Relaxed structures: BaSr2Ti3O9

In BaSr2Ti3O9, every Ti atom was replaced by Zr, Nb, Sn or Hf. Each began in the structure of BaSr2Ti3O9, and the atoms and the lattice relaxed within its symmetry.

BaSr2Sn3O9 (P4/mmm), unstable to distortion according to a learned potential, relaxed in PBEsol (VASP):
{"group": "P4/mmm", "cell": {"a": 4.084, "c": 12.25}, "sites": [["Ba", "1a", 0, 0, 0], ["O", "1c", 0.5, 0.5, 0], ["O", "2e", 0, 0.5, 0.5], ["O", "2h", 0.5, 0.5, 0.3345], ["O", "4i", 0, 0.5, 0.1717], ["Sn", "1d", 0.5, 0.5, 0.5], ["Sn", "2h", 0.5, 0.5, 0.1689], ["Sr", "2g", 0, 0, 0.3352]]}

BaSr2Sn3O9 (P4/mmm), held on the lattice of BaSr2Ti3O9, relaxed in PBEsol (VASP):
{"group": "P4/mmm", "cell": {"a": 3.922, "c": 11.763}, "sites": [["Ba", "1a", 0, 0, 0], ["O", "1c", 0.5, 0.5, 0], ["O", "2e", 0, 0.5, 0.5], ["O", "2h", 0.5, 0.5, 0.3344], ["O", "4i", 0, 0.5, 0.1722], ["Sn", "1d", 0.5, 0.5, 0.5], ["Sn", "2h", 0.5, 0.5, 0.1685], ["Sr", "2g", 0, 0, 0.3356]]}
